Relaxed structures: K2Zn2AsSb

In K2Zn2AsSb, every K atom was replaced by Rb or Cs. Each began in the structure of K2Zn2AsSb, and the atoms and the lattice relaxed within its symmetry.

K2Zn2AsSb (P-6m2), relaxed in PBEsol (VASP):
{"group": "P-6m2", "cell": {"a": 4.369, "c": 10.3}, "sites": [["As", "1e", "2/3", "1/3", 0], ["K", "2g", 0, 0, 0.2398], ["Sb", "1d", "1/3", "2/3", 0.5], ["Zn", "1c", "1/3", "2/3", 0], ["Zn", "1f", "2/3", "1/3", 0.5]]}

K2Zn2AsSb (P-6m2), relaxed in LDA (GPAW):
{"group": "P-6m2", "cell": {"a": 4.301, "c": 10.002}, "sites": [["As", "1e", "2/3", "1/3", 0], ["K", "2g", 0, 0, 0.2405], ["Sb", "1d", "1/3", "2/3", 0.5], ["Zn", "1c", "1/3", "2/3", 0], ["Zn", "1f", "2/3", "1/3", 0.5]]}

K2Zn2AsSb (P-6m2), relaxed in GAM (VASP):
{"group": "P-6m2", "cell": {"a": 4.527, "c": 10.762}, "sites": [["As", "1e", "2/3", "1/3", 0], ["K", "2g", 0, 0, 0.2394], ["Sb", "1d", "1/3", "2/3", 0.5], ["Zn", "1c", "1/3", "2/3", 0], ["Zn", "1f", "2/3", "1/3", 0.5]]}

K2Zn2AsSb (P-6m2), relaxed in PBE0 (VASP):
{"group": "P-6m2", "cell": {"a": 4.4, "c": 10.498}, "sites": [["As", "1e", "2/3", "1/3", 0], ["K", "2g", 0, 0, 0.2429], ["Sb", "1d", "1/3", "2/3", 0.5], ["Zn", "1c", "1/3", "2/3", 0], ["Zn", "1f", "2/3", "1/3", 0.5]]}

K2Zn2AsSb (P-6m2), relaxed in HSE06 (VASP):
{"group": "P-6m2", "cell": {"a": 4.407, "c": 10.5}, "sites": [["As", "1e", "2/3", "1/3", 0], ["K", "2g", 0, 0, 0.243], ["Sb", "1d", "1/3", "2/3", 0.5], ["Zn", "1c", "1/3", "2/3", 0], ["Zn", "1f", "2/3", "1/3", 0.5]]}

K2Zn2AsSb (P-6m2), relaxed in WC (SIESTA):
{"group": "P-6m2", "cell": {"a": 4.415, "c": 10.093}, "sites": [["As", "1e", "2/3", "1/3", 0], ["K", "2g", 0, 0, 0.2408], ["Sb", "1d", "1/3", "2/3", 0.5], ["Zn", "1c", "1/3", "2/3", 0], ["Zn", "1f", "2/3", "1/3", 0.5]]}

Rb2Zn2AsSb (P-6m2), relaxed in PBEsol (VASP):
{"group": "P-6m2", "cell": {"a": 4.39, "c": 10.959}, "sites": [["As", "1e", "2/3", "1/3", 0], ["Rb", "2g", 0, 0, 0.2403], ["Sb", "1d", "1/3", "2/3", 0.5], ["Zn", "1c", "1/3", "2/3", 0], ["Zn", "1f", "2/3", "1/3", 0.5]]}

Rb2Zn2AsSb (P-6m2), relaxed in LDA (GPAW):
{"group": "P-6m2", "cell": {"a": 4.322, "c": 10.706}, "sites": [["As", "1e", "2/3", "1/3", 0], ["Rb", "2g", 0, 0, 0.2406], ["Sb", "1d", "1/3", "2/3", 0.5], ["Zn", "1c", "1/3", "2/3", 0], ["Zn", "1f", "2/3", "1/3", 0.5]]}

Rb2Zn2AsSb (P-6m2), relaxed in GAM (VASP):
{"group": "P-6m2", "cell": {"a": 4.559, "c": 11.395}, "sites": [["As", "1e", "2/3", "1/3", 0], ["Rb", "2g", 0, 0, 0.2402], ["Sb", "1d", "1/3", "2/3", 0.5], ["Zn", "1c", "1/3", "2/3", 0], ["Zn", "1f", "2/3", "1/3", 0.5]]}

Rb2Zn2AsSb (P-6m2), relaxed in PBE0 (VASP):
{"group": "P-6m2", "cell": {"a": 4.422, "c": 11.165}, "sites": [["As", "1e", "2/3", "1/3", 0], ["Rb", "2g", 0, 0, 0.2436], ["Sb", "1d", "1/3", "2/3", 0.5], ["Zn", "1c", "1/3", "2/3", 0], ["Zn", "1f", "2/3", "1/3", 0.5]]}

Rb2Zn2AsSb (P-6m2), relaxed in HSE06 (VASP):
{"group": "P-6m2", "cell": {"a": 4.43, "c": 11.169}, "sites": [["As", "1e", "2/3", "1/3", 0], ["Rb", "2g", 0, 0, 0.2436], ["Sb", "1d", "1/3", "2/3", 0.5], ["Zn", "1c", "1/3", "2/3", 0], ["Zn", "1f", "2/3", "1/3", 0.5]]}

Rb2Zn2AsSb (P-6m2), relaxed in WC (SIESTA):
{"group": "P-6m2", "cell": {"a": 4.438, "c": 10.79}, "sites": [["As", "1e", "2/3", "1/3", 0], ["Rb", "2g", 0, 0, 0.2407], ["Sb", "1d", "1/3", "2/3", 0.5], ["Zn", "1c", "1/3", "2/3", 0], ["Zn", "1f", "2/3", "1/3", 0.5]]}

Cs2Zn2AsSb (P-6m2), relaxed in PBEsol (VASP):
{"group": "P-6m2", "cell": {"a": 4.405, "c": 11.721}, "sites": [["As", "1e", "2/3", "1/3", 0], ["Cs", "2g", 0, 0, 0.2409], ["Sb", "1d", "1/3", "2/3", 0.5], ["Zn", "1c", "1/3", "2/3", 0], ["Zn", "1f", "2/3", "1/3", 0.5]]}

Cs2Zn2AsSb (P-6m2), relaxed in LDA (GPAW):
{"group": "P-6m2", "cell": {"a": 4.334, "c": 11.523}, "sites": [["As", "1e", "2/3", "1/3", 0], ["Cs", "2g", 0, 0, 0.2412], ["Sb", "1d", "1/3", "2/3", 0.5], ["Zn", "1c", "1/3", "2/3", 0], ["Zn", "1f", "2/3", "1/3", 0.5]]}

Cs2Zn2AsSb (P-6m2), relaxed in GAM (VASP):
{"group": "P-6m2", "cell": {"a": 4.605, "c": 12.286}, "sites": [["As", "1e", "2/3", "1/3", 0], ["Cs", "2g", 0, 0, 0.2409], ["Sb", "1d", "1/3", "2/3", 0.5], ["Zn", "1c", "1/3", "2/3", 0], ["Zn", "1f", "2/3", "1/3", 0.5]]}

Cs2Zn2AsSb (P-6m2), relaxed in PBE0 (VASP):
{"group": "P-6m2", "cell": {"a": 4.442, "c": 11.956}, "sites": [["As", "1e", "2/3", "1/3", 0], ["Cs", "2g", 0, 0, 0.2438], ["Sb", "1d", "1/3", "2/3", 0.5], ["Zn", "1c", "1/3", "2/3", 0], ["Zn", "1f", "2/3", "1/3", 0.5]]}

Cs2Zn2AsSb (P-6m2), relaxed in HSE06 (VASP):
{"group": "P-6m2", "cell": {"a": 4.448, "c": 11.95}, "sites": [["As", "1e", "2/3", "1/3", 0], ["Cs", "2g", 0, 0, 0.2439], ["Sb", "1d", "1/3", "2/3", 0.5], ["Zn", "1c", "1/3", "2/3", 0], ["Zn", "1f", "2/3", "1/3", 0.5]]}

Cs2Zn2AsSb (P-6m2), relaxed in WC (SIESTA):
{"group": "P-6m2", "cell": {"a": 4.455, "c": 11.539}, "sites": [["As", "1e", "2/3", "1/3", 0], ["Cs", "2g", 0, 0, 0.2405], ["Sb", "1d", "1/3", "2/3", 0.5], ["Zn", "1c", "1/3", "2/3", 0], ["Zn", "1f", "2/3", "1/3", 0.5]]}

Rb2Zn2AsSb (P-6m2), held on the lattice of K2Zn2AsSb, relaxed in r2SCAN (VASP):
{"group": "P-6m2", "cell": {"a": 4.384, "c": 10.377}, "sites": [["As", "1e", "2/3", "1/3", 0], ["Rb", "2g", 0, 0, 0.242], ["Sb", "1d", "1/3", "2/3", 0.5], ["Zn", "1c", "1/3", "2/3", 0], ["Zn", "1f", "2/3", "1/3", 0.5]]}

Rb2Zn2AsSb (P-6m2), held on the lattice of K2Zn2AsSb, relaxed in PBEsol (VASP):
{"group": "P-6m2", "cell": {"a": 4.369, "c": 10.3}, "sites": [["As", "1e", "2/3", "1/3", 0], ["Rb", "2g", 0, 0, 0.2409], ["Sb", "1d", "1/3", "2/3", 0.5], ["Zn", "1c", "1/3", "2/3", 0], ["Zn", "1f", "2/3", "1/3", 0.5]]}

Rb2Zn2AsSb (P-6m2), held on the lattice of K2Zn2AsSb, relaxed in LDA (GPAW):
{"group": "P-6m2", "cell": {"a": 4.301, "c": 10.002}, "sites": [["As", "1e", "2/3", "1/3", 0], ["Rb", "2g", 0, 0, 0.2414], ["Sb", "1d", "1/3", "2/3", 0.5], ["Zn", "1c", "1/3", "2/3", 0], ["Zn", "1f", "2/3", "1/3", 0.5]]}

Rb2Zn2AsSb (P-6m2), held on the lattice of K2Zn2AsSb, relaxed in GAM (VASP):
{"group": "P-6m2", "cell": {"a": 4.527, "c": 10.763}, "sites": [["As", "1e", "2/3", "1/3", 0], ["Rb", "2g", 0, 0, 0.2405], ["Sb", "1d", "1/3", "2/3", 0.5], ["Zn", "1c", "1/3", "2/3", 0], ["Zn", "1f", "2/3", "1/3", 0.5]]}

Rb2Zn2AsSb (P-6m2), held on the lattice of K2Zn2AsSb, relaxed in PBE0 (VASP):
{"group": "P-6m2", "cell": {"a": 4.4, "c": 10.495}, "sites": [["As", "1e", "2/3", "1/3", 0], ["Rb", "2g", 0, 0, 0.2426], ["Sb", "1d", "1/3", "2/3", 0.5], ["Zn", "1c", "1/3", "2/3", 0], ["Zn", "1f", "2/3", "1/3", 0.5]]}

Rb2Zn2AsSb (P-6m2), held on the lattice of K2Zn2AsSb, relaxed in HSE06 (VASP):
{"group": "P-6m2", "cell": {"a": 4.407, "c": 10.499}, "sites": [["As", "1e", "2/3", "1/3", 0], ["Rb", "2g", 0, 0, 0.2426], ["Sb", "1d", "1/3", "2/3", 0.5], ["Zn", "1c", "1/3", "2/3", 0], ["Zn", "1f", "2/3", "1/3", 0.5]]}

Rb2Zn2AsSb (P-6m2), held on the lattice of K2Zn2AsSb, relaxed in WC (SIESTA):
{"group": "P-6m2", "cell": {"a": 4.416, "c": 10.093}, "sites": [["As", "1e", "2/3", "1/3", 0], ["Rb", "2g", 0, 0, 0.2414], ["Sb", "1d", "1/3", "2/3", 0.5], ["Zn", "1c", "1/3", "2/3", 0], ["Zn", "1f", "2/3", "1/3", 0.5]]}
